MoZrV2Si4 (Pmm2)

MoZrV2Si4 was modelled from HfZrTi2Si4 (Pmm2; itself made from TiSi by substitution) by replacing Ti by V, then replacing Hf by Mo.

Method
Structure relaxed by r2SCAN in the program VASP. Also run on that structure: TPSS (VASP). Relaxed separately: PBEsol (VASP) and the machine-learned potential PET-OMat-S.

Computing times, on virtual CPUs of a shared server
Method | k-points | One run
r2SCAN (VASP) | 10×5×7 | not given
r2SCAN (GPAW) | 10×5×7 | 5.9 min on 4 CPUs
PBEsol (VASP) | 10×5×7 | not given
TPSS (VASP) | 10×5×7 | not given
PET-OMat-S | n/a | under 1 s on 1 CPU
One run is the wall time to compute the 8-atom cell from scratch, at fixed geometry with those k-points, plus any analysis of its bands, orbitals and charges, which differs between methods.

The cell's proportions changed by 23% as it relaxed. The density of states is a broadened average over interpolated bands, and can be 20% or more from the value at the Fermi level itself.

Properties
Property | r2SCAN | PBEsol | PET-OMat-S | TPSS
Formation energy (eV/atom) | −0.246 | −0.348 | −0.289 | n/a
Volume per atom (Å³) | 14.76 | 14.49 | 15.01 | n/a
Bulk modulus (GPa) | n/a | n/a | 149 | n/a
Density of states at E_F (states/eV per atom) | 0.57 | 0.65 | n/a | 0.64

It has no band gap in r2SCAN, and the states at the Fermi level are mainly V d and Mo d.

Stability
At 0 K, PET-OMat-S finds it unstable, with imaginary vibration in a supercell of 64 atoms (down to 34i cm⁻¹).

Structure
data_MoZrV2Si4
_symmetry_space_group_name_H-M 'Pmm2'
_symmetry_Int_Tables_number 25
_cell_length_a 3.202
_cell_length_b 7.826
_cell_length_c 4.711
_cell_angle_alpha 90
_cell_angle_beta 90
_cell_angle_gamma 90
loop_
_atom_site_label
_atom_site_fract_x
_atom_site_fract_y
_atom_site_fract_z
Si1 0 0.2486 0.508
Si2 0.5 0.2687 0.9779
V1 0 0.5 0.1182
V2 0.5 0 0.6125
Zr1 0 0 0.1009
Mo1 0.5 0.5 0.6026